Relaxed structures: SrH2PbO2Br2

In SrH2PbO2Br2, a fraction x of the Br atoms was replaced by Cl. Every composition used one cell of 8 atoms with 2 of these sites, and the atoms and the lattice relaxed.

SrH2PbO2Br2 (Cm), relaxed in PBEsol+D3(BJ) (GPAW):
{"group": "Cm", "cell": {"a": 11.266, "b": 3.984, "c": 7.289, "beta": 118.6}, "sites": [["Br", "2a", 0.0903, 0.5, 0.3958], ["Br", "2a", 0.2346, 0.5, 0.0437], ["H", "2a", 0.0438, 0, 0.6001], ["H", "2a", 0.2891, 0, 0.8332], ["O", "2a", 0.3734, 0, 0.8248], ["O", "2a", 0.4736, 0.5, 0.6432], ["Pb", "2a", 0.3475, 0, 0.4891], ["Sr", "2a", 0.0042, 0, 0.0026]]}

SrH2PbO2Br2 (Cm), relaxed in rMS-RPBEl (VASP):
{"group": "Cm", "cell": {"a": 11.817, "b": 4.169, "c": 7.719, "beta": 116.77}, "sites": [["Br", "2a", 0.0834, 0.5, 0.3827], ["Br", "2a", 0.2314, 0.5, 0.0455], ["H", "2a", 0.0351, 0, 0.6008], ["H", "2a", 0.3006, 0, 0.8343], ["O", "2a", 0.381, 0, 0.8279], ["O", "2a", 0.4679, 0.5, 0.6409], ["Pb", "2a", 0.3541, 0, 0.5052], ["Sr", "2a", 0.0033, 0, 0.9952]]}

SrH2PbO2Br2 (Cm), relaxed in HSE03 (our DFT code):
{"group": "Cm", "cell": {"a": 11.624, "b": 4.092, "c": 7.548, "beta": 117.06}, "sites": [["Br", "2a", 0.0849, 0.5, 0.3836], ["Br", "2a", 0.2315, 0.5, 0.0412], ["H", "2a", 0.0374, 0, 0.6042], ["H", "2a", 0.3003, 0, 0.8385], ["O", "2a", 0.3796, 0, 0.8273], ["O", "2a", 0.4682, 0.5, 0.6409], ["Pb", "2a", 0.3518, 0, 0.5014], ["Sr", "2a", 0.0029, 0, 0.9955]]}

SrH2PbO2BrCl (Cm), relaxed in PBEsol (our DFT code):
{"group": "Cm", "cell": {"a": 11.304, "b": 3.972, "c": 7.237, "beta": 116.77}, "sites": [["Br", "2a", 0.234, 0.5, 0.0487], ["Cl", "2a", 0.0776, 0.5, 0.3754], ["H", "2a", 0.0439, 0, 0.5936], ["H", "2a", 0.2937, 0, 0.8429], ["O", "2a", 0.3761, 0, 0.8295], ["O", "2a", 0.4757, 0.5, 0.6417], ["Pb", "2a", 0.3512, 0, 0.4918], ["Sr", "2a", 0.0044, 0, 0.0088]]}

SrH2PbO2BrCl (Cm), relaxed in PBEsol+D3(BJ) (GPAW):
{"group": "Cm", "cell": {"a": 11.115, "b": 3.933, "c": 7.144, "beta": 117.84}, "sites": [["Br", "2a", 0.233, 0.5, 0.0436], ["Cl", "2a", 0.0838, 0.5, 0.3847], ["H", "2a", 0.0478, 0, 0.5964], ["H", "2a", 0.2872, 0, 0.8363], ["O", "2a", 0.3722, 0, 0.8263], ["O", "2a", 0.4778, 0.5, 0.6433], ["Pb", "2a", 0.3493, 0, 0.4883], ["Sr", "2a", 0.0054, 0, 0.0134]]}

SrH2PbO2BrCl (Cm), relaxed in rMS-RPBEl (VASP):
{"group": "Cm", "cell": {"a": 11.942, "b": 4.12, "c": 7.454, "beta": 115.34}, "sites": [["Br", "2a", 0.2284, 0.5, 0.0506], ["Cl", "2a", 0.0645, 0.5, 0.365], ["H", "2a", 0.0399, 0, 0.5982], ["H", "2a", 0.3036, 0, 0.8398], ["O", "2a", 0.3828, 0, 0.8319], ["O", "2a", 0.4729, 0.5, 0.6397], ["Pb", "2a", 0.3619, 0, 0.4997], ["Sr", "2a", 0.0025, 0, 0.0078]]}

SrH2PbO2BrCl (Cm), relaxed in HSE03 (our DFT code):
{"group": "Cm", "cell": {"a": 11.571, "b": 4.041, "c": 7.332, "beta": 115.94}, "sites": [["Br", "2a", 0.2299, 0.5, 0.0436], ["Cl", "2a", 0.0723, 0.5, 0.3694], ["H", "2a", 0.0417, 0, 0.6004], ["H", "2a", 0.3006, 0, 0.8431], ["O", "2a", 0.3801, 0, 0.8304], ["O", "2a", 0.4724, 0.5, 0.6396], ["Pb", "2a", 0.3563, 0, 0.4981], ["Sr", "2a", 0.0033, 0, 0.0079]]}

SrH2PbO2Cl2 (Cm), relaxed in PBEsol (our DFT code):
{"group": "Cm", "cell": {"a": 10.815, "b": 3.93, "c": 7.256, "beta": 116.35}, "sites": [["Cl", "2a", 0.0802, 0.5, 0.3739], ["Cl", "2a", 0.2348, 0.5, 0.0542], ["H", "2a", 0.0494, 0, 0.5913], ["H", "2a", 0.2857, 0, 0.8429], ["O", "2a", 0.3708, 0, 0.8266], ["O", "2a", 0.4805, 0.5, 0.6443], ["Pb", "2a", 0.3483, 0, 0.4923], ["Sr", "2a", 0.007, 0, 0.0069]]}

SrH2PbO2Cl2 (Cm), relaxed in r2SCAN (our DFT code):
{"group": "Cm", "cell": {"a": 10.932, "b": 3.976, "c": 7.347, "beta": 116.64}, "sites": [["Cl", "2a", 0.0806, 0.5, 0.3741], ["Cl", "2a", 0.2316, 0.5, 0.0469], ["H", "2a", 0.0502, 0, 0.6013], ["H", "2a", 0.2868, 0, 0.8365], ["O", "2a", 0.3711, 0, 0.8242], ["O", "2a", 0.4793, 0.5, 0.6454], ["Pb", "2a", 0.3508, 0, 0.4959], ["Sr", "2a", 0.0063, 0, 0.0082]]}

SrH2PbO2Cl2 (Cm), relaxed in HSE03 (our DFT code):
{"group": "Cm", "cell": {"a": 11.03, "b": 3.993, "c": 7.372, "beta": 115.68}, "sites": [["Cl", "2a", 0.0774, 0.5, 0.3697], ["Cl", "2a", 0.2303, 0.5, 0.0464], ["H", "2a", 0.0465, 0, 0.5975], ["H", "2a", 0.2926, 0, 0.8436], ["O", "2a", 0.3748, 0, 0.8277], ["O", "2a", 0.4763, 0.5, 0.642], ["Pb", "2a", 0.3517, 0, 0.4996], ["Sr", "2a", 0.0071, 0, 0.006]]}

SrH2PbO2Cl2 (Cm), relaxed in PBEsol+D3(BJ) (SIESTA):
{"group": "Cm", "cell": {"a": 10.552, "b": 3.883, "c": 7.153, "beta": 117.64}, "sites": [["Cl", "2a", 0.0875, 0.5, 0.3804], ["Cl", "2a", 0.2375, 0.5, 0.0625], ["H", "2a", 0.06, 0, 0.5945], ["H", "2a", 0.2703, 0, 0.8325], ["O", "2a", 0.3606, 0, 0.8216], ["O", "2a", 0.4907, 0.5, 0.652], ["Pb", "2a", 0.3471, 0, 0.4822], ["Sr", "2a", 0.0028, 0, 0.0068]]}
